Monoclinic CaMgTe4 from first principles

The starting structure is that of MgO2 (Pa-3), with half of the Mg replaced by Ca and O replaced by Te in one ordered arrangement.

The geometry is from PBE (VASP, 450 eV cutoff) under symmetry constraints. Single-point runs followed with the hybrid PBE0@PBE (GPAW). Values from the machine-learned potential PET-OMAD-S and LAK (VASP) follow a separate relaxation.

Computing times, on virtual CPUs of a shared server
Method | k-points | One run
PBE (VASP) | 3×3×3 | not given
LAK (VASP) | 3×3×3 | not given
PBE0@PBE (GPAW) | 2×2×2 | 1.8 min on 4 CPUs
PET-OMAD-S | n/a | under 1 s on 1 CPU
One run is the wall time to compute the 12-atom cell from scratch, at fixed geometry with those k-points, plus any analysis of its bands, orbitals and charges, which differs between methods.

Spin-orbit coupling is left out of the properties listed below, though the crystal holds Te.

{"space_group": "P21/c (No. 14)", "abc_angstrom": [7.384, 7.32, 7.34], "angles": [90, 91.7, 90], "sites": [["Mg", "2a", 0, 0, 0], ["Ca", "2d", 0.5, 0, 0.5], ["Te", "4e", 0.0923, 0.8796, 0.3862], ["Te", "4e", 0.3703, 0.4045, 0.3949]]}

Ca has 6 Te at 3.16 to 3.22 Å; Mg has 6 Te at 2.95 to 3.03 Å.

Property | Method and value
Band gap (eV) | PBE gives 1.39, PBE0@PBE gives 2.77, LAK gives 1.89
Formation energy (eV/atom) | PBE gives −0.790, PET-OMAD-S gives −0.773, LAK gives −0.872
Volume per atom (Å³) | PBE gives 33.05, PET-OMAD-S gives 31.41, LAK gives 34.22
Bulk modulus (GPa) | PBE gives 33, PET-OMAD-S gives 35
Harmonic-mean hole mass (m_e) | PBE gives 0.54, LAK gives 0.59
Shear modulus (GPa) | PBE gives 15, PET-OMAD-S gives 13
Highest TO phonon at Γ (cm⁻¹) | PBE gives 207, PET-OMAD-S gives 229

In PBE the gap is indirect; the valence edge is mainly Te p; the conduction edge is mainly Te p.

At 0 K, PBE finds no imaginary vibration at the zone centre.